Relaxed structures: Cs2Se

Films of Cs2Se with (010) faces were cut to different thicknesses. Each has the bulk's composition, and bare surfaces. The in-plane lattice was held at the bulk's, and all atoms relaxed.

Cs2Se (Fdd2), relaxed in PBEsol (VASP):
{"group": "Fdd2", "cell": {"a": 10.559, "b": 19.245, "c": 5.429}, "sites": [["Cs", "16b", 0.0706, 0.3149, 0.4997], ["Se", "8a", 0, 0, 0.7677]]}

The (010) surface of Cs2Se (Fdd2), 4.8 Å film, relaxed in PBEsol (VASP):
3
Lattice="5.4296 0 0 -2.7148 5.2794 0 0 0 15.4897" pbc="T T F"
Cs 1.327 1.775 6.434
Se 4.041 0 7.745
Cs -1.388 3.504 9.055

The (010) surface of Cs2Se (Fdd2), 4.8 Å film, relaxed in r2SCAN (our DFT code):
3
Lattice="5.5062 0 0 -2.7531 5.383 0 0 0 15.4897" pbc="T T F"
Cs 1.345 1.813 6.423
Se 4.098 0 7.745
Cs -1.408 3.57 9.067

The (010) surface of Cs2Se (Fdd2), 9.6 Å film, relaxed in PBEsol (VASP):
6
Lattice="5.4296 0 0 -2.7148 5.2794 0 0 0 20.2912" pbc="T T F"
Cs 1.303 1.804 6.421
Se 4.009 0.049 7.744
Cs -1.333 3.427 8.982
Cs 2.739 0.787 11.309
Se -0.063 2.688 12.547
Cs 2.661 4.443 13.87

The (010) surface of Cs2Se (Fdd2), 9.6 Å film, relaxed in r2SCAN (our DFT code):
6
Lattice="5.5062 0 0 -2.7531 5.383 0 0 0 20.2912" pbc="T T F"
Cs 1.323 1.843 6.377
Se 4.069 0.047 7.709
Cs -1.356 3.493 8.968
Cs 2.774 0.802 11.323
Se -0.061 2.738 12.582
Cs 2.699 4.535 13.914

The (010) surface of Cs2Se (Fdd2), 14.4 Å film, relaxed in PBEsol (VASP):
9
Lattice="5.4296 0 0 -2.7148 5.2794 0 0 0 25.0927" pbc="T T F"
Cs 1.27 1.789 6.413
Se 3.976 0.034 7.736
Cs -1.371 3.417 8.98
Cs 2.787 0.74 11.298
Se -0.028 2.64 12.546
Cs 2.787 4.539 13.794
Cs 4.059 1.862 16.112
Se -1.453 5.245 17.357
Cs 1.27 3.49 18.68

The (010) surface of Cs2Se (Fdd2), 19.2 Å film, relaxed in PBEsol (VASP):
12
Lattice="5.4296 0 0 -2.7148 5.2794 0 0 0 29.8942" pbc="T T F"
Cs 1.275 1.79 6.403
Se 3.981 0.035 7.725
Cs -1.362 3.415 8.965
Cs 2.746 0.758 11.288
Se -0.068 2.654 12.536
Cs 2.745 4.547 13.787
Cs 4.102 1.907 16.107
Se 1.289 0.014 17.359
Cs 1.389 3.398 18.606
Cs -0.005 0.775 20.929
Se 2.624 2.674 22.169
Cs -0.082 4.429 23.491

The (010) surface of Cs2Se (Fdd2), 19.2 Å film, relaxed in r2SCAN (our DFT code):
12
Lattice="5.5062 0 0 -2.7531 5.383 0 0 0 29.8942" pbc="T T F"
Cs 1.287 1.834 6.339
Se 4.033 0.035 7.665
Cs -1.395 3.484 8.925
Cs 2.789 0.768 11.264
Se -0.054 2.703 12.521
Cs 2.788 4.635 13.783
Cs 4.164 1.943 16.111
Se 1.323 0.011 17.374
Cs 1.413 3.459 18.63
Cs -0.018 0.792 20.969
Se 2.657 2.726 22.229
Cs -0.09 4.525 23.555
